Relaxed structures: ZrTaN2

Superlattices of ZrTaN2 and ZrNbN2 were built with (100) interfaces. Each has n planes of Ta and then n of Nb, and n was varied. Indices refer to the conventional cell of the ordered crystal (C2/m). On the hexagonal axes of the simpler crystal in which Zr and Ta aren't told apart, (100) is of the type {0001}. Each stands free: its atoms and lattice relaxed, so the two kinds of layer share one in-plane lattice. The two pure crystals are given unstrained, in the same structure.

ZrTaN2 (C2/m), relaxed in r2SCAN (VASP):
{"group": "C2/m", "cell": {"a": 12.262, "b": 3.064, "c": 5.328, "beta": 115.59}, "sites": [["N", "2a", 0, 0, 0], ["N", "2d", 0, 0.5, 0.5], ["N", "4i", 0.2473, 0.5, 0.7662], ["Ta", "4i", 0.1236, 0, 0.792], ["Zr", "4i", 0.1267, 0.5, 0.2907]]}

ZrTaN2 (C2/m), relaxed in AM05 (SIESTA):
{"group": "C2/m", "cell": {"a": 12.158, "b": 3.048, "c": 5.299, "beta": 115.65}, "sites": [["N", "2a", 0, 0, 0], ["N", "2d", 0, 0.5, 0.5], ["N", "4i", 0.247, 0.5, 0.767], ["Ta", "4i", 0.1231, 0, 0.7919], ["Zr", "4i", 0.127, 0.5, 0.2912]]}

Zr2TaNbN4 (Cm), 1 + 1 superlattice, relaxed in PBEsol (VASP):
{"group": "Cm", "cell": {"a": 12.15, "b": 3.052, "c": 5.301, "beta": 115.75}, "sites": [["N", "2a", 0.2479, 0.5, 0.7641], ["N", "2a", 0.253, 0, 0.2365], ["N", "2a", 0.4991, 0, 0.4968], ["N", "2a", 0.5, 0.5, 0.0029], ["Nb", "2a", 0.1234, 0, 0.7902], ["Ta", "2a", 0.3757, 0.5, 0.2073], ["Zr", "2a", 0.1269, 0.5, 0.292], ["Zr", "2a", 0.3741, 0, 0.7102]]}

Zr2TaNbN4 (Cm), 1 + 1 superlattice, relaxed in AM05 (SIESTA):
{"group": "Cm", "cell": {"a": 12.165, "b": 3.052, "c": 5.303, "beta": 115.71}, "sites": [["N", "2a", 0.0001, 0, 0.9964], ["N", "2a", 0.0013, 0.5, 0.5043], ["N", "2a", 0.2468, 0.5, 0.7637], ["N", "2a", 0.2519, 0, 0.2352], ["Nb", "2a", 0.3768, 0.5, 0.21], ["Ta", "2a", 0.1243, 0, 0.793], ["Zr", "2a", 0.1259, 0.5, 0.2896], ["Zr", "2a", 0.373, 0, 0.7078]]}

Zr2TaNbN4 (P21/m), 2 + 2 superlattice, relaxed in PBEsol (VASP):
{"group": "P2_1/m", "cell": {"a": 5.3, "b": 3.053, "c": 10.945, "beta": 90.19}, "sites": [["N", "2e", 0.2316, 0.25, 0.9973], ["N", "2e", 0.248, 0.25, 0.2495], ["N", "2e", 0.2483, 0.25, 0.751], ["N", "2e", 0.2643, 0.25, 0.5024], ["Nb", "2e", 0.417, 0.75, 0.6259], ["Ta", "2e", 0.0823, 0.75, 0.8734], ["Zr", "2e", 0.0856, 0.75, 0.3765], ["Zr", "2e", 0.4141, 0.75, 0.1236]]}

Zr2TaNbN4 (P21/m), 2 + 2 superlattice, relaxed in AM05 (SIESTA):
{"group": "P2_1/m", "cell": {"a": 5.302, "b": 3.053, "c": 10.96, "beta": 90.19}, "sites": [["N", "2e", 0.2306, 0.25, 0.9972], ["N", "2e", 0.2474, 0.25, 0.2492], ["N", "2e", 0.2477, 0.25, 0.7515], ["N", "2e", 0.2641, 0.25, 0.5024], ["Nb", "2e", 0.4169, 0.75, 0.6261], ["Ta", "2e", 0.0821, 0.75, 0.8735], ["Zr", "2e", 0.0856, 0.75, 0.3763], ["Zr", "2e", 0.4141, 0.75, 0.1233]]}

ZrNbN2 (C2/m), relaxed in PBEsol (VASP):
{"group": "C2/m", "cell": {"a": 12.141, "b": 3.055, "c": 5.303, "beta": 115.8}, "sites": [["N", "2a", 0, 0, 0], ["N", "2d", 0, 0.5, 0.5], ["N", "4i", 0.2478, 0.5, 0.7617], ["Nb", "4i", 0.1243, 0, 0.791], ["Zr", "4i", 0.126, 0.5, 0.2907]]}

ZrNbN2 (C2/m), relaxed in AM05 (SIESTA):
{"group": "C2/m", "cell": {"a": 12.168, "b": 3.057, "c": 5.306, "beta": 115.75}, "sites": [["N", "2a", 0, 0, 0], ["N", "2d", 0, 0.5, 0.5], ["N", "4i", 0.2479, 0.5, 0.7615], ["Nb", "4i", 0.1243, 0, 0.791], ["Zr", "4i", 0.1259, 0.5, 0.2906]]}
